Magnetic moments of KNaFeF5 (C2/m)

The starting structure is that of K2FeF5 (C2/m), with the K on one of its sites replaced by Na.

Method
VASP relaxed the atoms and the lattice in PBE+U, with PBE PAW potentials (F, Na_pv, K_sv, Fe_pv), a 520 eV cutoff, Gaussian smearing of 0.05 eV, U = 5.3 eV on Fe d and 5×5×4 k-points along the computed cell's own vectors. r2SCAN was run once at that geometry, with no U, from the same starting spins. The spins are collinear and spin–orbit coupling is left out, so no moment has an orbital part. An atom's moment is the part within a sphere round it, so the atoms' moments needn't add up to the cell's. In a test, such moments on V to Ni lay typically 0.2 to 0.4 μB from measured ordered moments. In a test, a search of spin orders like the one below ended with antiparallel spins for three in four known antiferromagnets, and with parallel ones for seven in eight ferromagnets.

Computing times, on virtual CPUs of a shared server
Method | k-points | Work | Runs | Total CPU time
PBE+U (VASP) | 5×5×4 | 1 cell of 16 atoms, relaxed | 5 | 3.6 h
r2SCAN (VASP) | 5×5×4 | 1 cell of 16 atoms, fixed geometry | 1 | 1.9 h
A total includes any relaxation, mostly from another method's geometry, and further runs for band edges, spin states, other properties or references, whose cells and meshes can differ.

A machine-learned potential finds that the relaxed structure, once disturbed, distorts and gains about 11 meV per atom or more. The PBE+U formation energy is against the pure elements, each relaxed by the same method but with no U on Fe. It includes the fitted corrections of Wang et al. (2021) that the Materials Project uses: −0.462 eV for each F and −2.256 eV for each Fe. In a test on known compounds, such values lay typically 0.05 eV per atom from measured enthalpies, and over 0.18 in one case of ten. It doesn't show whether the crystal is stable against other compounds.

Structure
The crystal is monoclinic (C2/m). Its 16-atom cell in POSCAR format:
KNaFeF5
1.0
6.3661 -2.8253 0.057
6.3661 2.8253 0.057
-3.3126 0 6.5474
F Na K Fe
10 2 2 2
Direct
0.5 0 0.5
0 0.5 0.5
0.9491 0.9491 0.6635
0.0509 0.0509 0.3365
0.6629 0.6629 0.7257
0.3371 0.3371 0.2743
0.6227 0.1251 0.9161
0.1251 0.6227 0.9161
0.3773 0.8749 0.0839
0.8749 0.3773 0.0839
0.4986 0.4986 0.1991
0.5014 0.5014 0.8009
0.8304 0.8304 0.2263
0.1696 0.1696 0.7737
0.8156 0.8156 0.7181
0.1844 0.1844 0.2819

Spin moments in μB, in the same order of atoms:
PBE+U: 0.00 0.00 0.10 −0.10 0.08 −0.08 0.10 0.10 −0.10 −0.10 0.00 0.00 0.00 0.00 4.41 −4.41
r2SCAN: 0.00 0.00 0.12 −0.12 0.10 −0.10 0.12 0.12 −0.12 −0.12 0.00 0.00 0.00 0.00 4.26 −4.26

Results
Net spin moment of the 16-atom cell: PBE+U gives 0.00 μB, r2SCAN gives 0.00 μB
Formation energy: PBE+U gives −2.873 eV/atom
Volume: PBE+U gives 14.79 Å³ per atom

In PBE+U the state given has antiparallel spins that cancel, and a gap at the computed k-points. Its spins started with sizes of 5 μB on Fe. The crystal was first relaxed from a start with parallel spins, and one other pattern of signs was then tried at that geometry. That lay 34 meV per atom of Fe below the first state, so it was relaxed in its turn and is the one given. The first had parallel spins, with a net moment of 10.00 μB for this cell. An order that wasn't tried may lie lower. The relaxation kept the symmetry of the atoms and their starting spins. Any distortions of under 0.02 Å were then averaged out.